Relaxed structures: ZrSb

The outermost plane of Sb on both faces of a (001) film of ZrSb was replaced by Ga, As or Pb. The film has 12 atoms in its cell. They relaxed, at the in-plane lattice that an earlier step gave it.

A (001) film of ZrSb, about 8 Å thick, relaxed in PBEsol (VASP):
12
Lattice="5.6141 0 0 0 5.6141 0 0 0 19.8089" pbc="T T F"
Sb 3.93 1.897 6.39
Zr 4.713 4.765 6.736
Sb 1.867 4.788 7.478
Zr 0.92 2.02 7.729
Zr 3.633 0.834 9.319
Sb 4.737 3.659 9.449
Sb 0.877 0.852 10.36
Zr 1.981 3.641 10.49
Zr 4.695 4.827 12.08
Sb 3.747 1.981 12.331
Zr 0.901 1.958 13.073
Sb 1.685 4.704 13.419

A (001) film of ZrSb, about 8 Å thick, relaxed in PBE (SIESTA):
12
Lattice="5.6141 0 0 0 5.6141 0 0 0 19.8089" pbc="T T F"
Sb 3.986 1.871 6.193
Zr 4.698 4.727 6.654
Sb 1.864 4.788 7.404
Zr 0.923 2.011 7.691
Zr 3.632 0.878 9.273
Sb 4.726 3.689 9.424
Sb 0.888 0.882 10.385
Zr 1.982 3.685 10.536
Zr 4.691 4.818 12.118
Sb 3.75 1.981 12.404
Zr 0.916 1.92 13.155
Sb 1.629 4.678 13.616

A (001) film of ZrSb, about 8 Å thick, with Ga for the outermost Sb, relaxed in PBEsol (VASP):
12
Lattice="5.6141 0 0 0 5.6141 0 0 0 20.0295" pbc="T T F"
Zr 4.627 5.089 6.98
Ga 3.804 2.2 7.088
Sb 1.827 4.586 7.358
Zr 0.874 1.843 7.864
Sb 4.705 3.545 9.482
Zr 3.694 0.701 9.624
Zr 1.92 3.508 10.406
Sb 0.909 0.738 10.547
Zr 4.74 4.65 12.166
Sb 3.788 1.779 12.672
Ga 1.81 5.007 12.942
Zr 0.987 2.282 13.049

A (001) film of ZrSb, about 8 Å thick, with As for the outermost Sb, relaxed in PBEsol (VASP):
12
Lattice="5.6141 0 0 0 5.6141 0 0 0 20.0295" pbc="T T F"
As 4.085 1.802 6.723
Zr 4.632 4.723 6.886
Sb 1.818 4.819 7.531
Zr 0.944 2.05 7.824
Zr 3.625 0.878 9.429
Sb 4.742 3.692 9.588
Sb 0.872 0.885 10.442
Zr 1.989 3.685 10.601
Zr 4.67 4.857 12.205
Sb 3.796 2.012 12.499
Zr 0.982 1.916 13.144
As 1.529 4.609 13.307

A (001) film of ZrSb, about 8 Å thick, with As for the outermost Sb, relaxed in PBE (SIESTA):
12
Lattice="5.6141 0 0 0 5.6141 0 0 0 20.0295" pbc="T T F"
As 4.116 1.799 6.58
Zr 4.629 4.699 6.805
Sb 1.821 4.813 7.436
Zr 0.948 2.035 7.787
Zr 3.625 0.907 9.389
Sb 4.734 3.711 9.565
Sb 0.881 0.904 10.465
Zr 1.989 3.714 10.64
Zr 4.666 4.842 12.242
Sb 3.793 2.006 12.593
Zr 0.985 1.892 13.224
As 1.498 4.606 13.45

A (001) film of ZrSb, about 8 Å thick, with Pb for the outermost Sb, relaxed in PBEsol (VASP):
12
Lattice="5.6141 0 0 0 5.6141 0 0 0 20.0295" pbc="T T F"
Pb 3.756 2.107 6.51
Zr 4.768 4.961 6.855
Sb 1.889 4.685 7.612
Zr 0.829 1.925 7.847
Zr 3.658 0.719 9.448
Sb 4.71 3.568 9.517
Sb 0.904 0.761 10.513
Zr 1.956 3.526 10.581
Zr 4.785 4.732 12.183
Sb 3.725 1.878 12.417
Zr 0.846 2.154 13.175
Pb 1.859 4.914 13.519

A (001) film of ZrSb, about 8 Å thick, with Pb for the outermost Sb, relaxed in PBE (SIESTA):
12
Lattice="5.6141 0 0 0 5.6141 0 0 0 20.0295" pbc="T T F"
Pb 3.819 2.091 6.25
Zr 4.776 4.946 6.763
Sb 1.904 4.667 7.542
Zr 0.839 1.905 7.814
Zr 3.653 0.762 9.395
Sb 4.703 3.593 9.485
Sb 0.911 0.786 10.545
Zr 1.961 3.569 10.634
Zr 4.776 4.712 12.216
Sb 3.71 1.86 12.488
Zr 0.838 2.139 13.267
Pb 1.795 4.898 13.779
